Tetragonal Ti2NiZn5 from first principles

The starting structure is a calculated one from the Alexandria database (agm003479243).

We optimised the atoms and lattice with plane-wave r2SCAN, keeping the symmetry. For comparison we relaxed it with the hybrid HSE06, PBEsol and the machine-learned potential SevenNet-l3i5.

Computing times, on virtual CPUs of a shared AMD EPYC server
Method | k-points | One run
r2SCAN | 10×10×10 | 64 s on 1 CPU
PBEsol | 10×10×10 | 46 s on 1 CPU
r2SCAN+rVV10 | 10×10×10 | 54 s on 1 CPU
HSE06 | 8×8×8 | 48 s on 8 CPUs
HISS | 8×8×8 | 48 s on 8 CPUs
SevenNet-l3i5 | n/a | under 1 s on 1 CPU
PBEsol+DMFT (w2dynamics) | 10×10×10 | not given
One run is the wall time to compute the 8-atom cell from scratch, at fixed geometry with those k-points, plus any analysis of its bands, orbitals and charges, which differs between methods. DMFT's k-points and times are for primitive cells, which can have fewer atoms, and one run covers its bands and all the iterations of its loop.

The properties listed below are for a state with no moment on Ni. HSE06 tends to make a metal's bands too wide and its moments too large, so a GGA is often nearer to measurement. The density of states is a broadened average over interpolated bands, and can be 20% or more from the value at the Fermi level itself.

The crystal is tetragonal (I4/mmm). Its primitive cell in extended XYZ format, in Å:
8
Lattice="0 -3.8728 0 -3.8728 0 0 1.9364 -1.9364 -7.3939" pbc="T T T"
Ti -1.936 -1.936 -3.8
Ti 0 -3.873 -3.594
Ni 0 0 0
Zn -1.936 -1.936 0
Zn -1.936 -3.873 -5.694
Zn 0 -1.936 -1.7
Zn 0 -1.936 -5.694
Zn -1.936 -3.873 -1.7

Property | Method and value
Formation energy (eV/atom) | r2SCAN gives −0.198, HSE06 gives −0.162, PBEsol gives −0.205, SevenNet-l3i5 gives −0.207
Volume per atom (Å³) | r2SCAN gives 13.86, HSE06 gives 14.22, PBEsol gives 13.62, SevenNet-l3i5 gives 14.29
Bulk modulus (GPa) | r2SCAN gives 125, PBEsol gives 127, SevenNet-l3i5 gives 114
Density of states at E_F (states/eV per atom) | r2SCAN gives 0.66, HSE06 gives 0.48, PBEsol gives 0.68
Shear modulus (GPa) | r2SCAN gives 50, PBEsol gives 51, SevenNet-l3i5 gives 31
Debye temperature from elasticity (K) | r2SCAN gives 365, PBEsol gives 367, SevenNet-l3i5 gives 290

It has no band gap in r2SCAN, and the states at the Fermi level are mainly Ti d. It has none in HSE06 or HISS either. Dynamical mean-field theory (PBEsol+DMFT in w2dynamics; U = 8.5 eV and J = 0.93 eV on Ni d; U = 3.7 eV and J = 0.57 eV on Ti d) describes the paramagnet at 600 K. Such results depend on U and J. The paramagnet is a Fermi liquid. It has a mass enhancement of 1.4 and no large unscreened d moment.

At 0 K, PBEsol finds no imaginary vibration at the zone centre.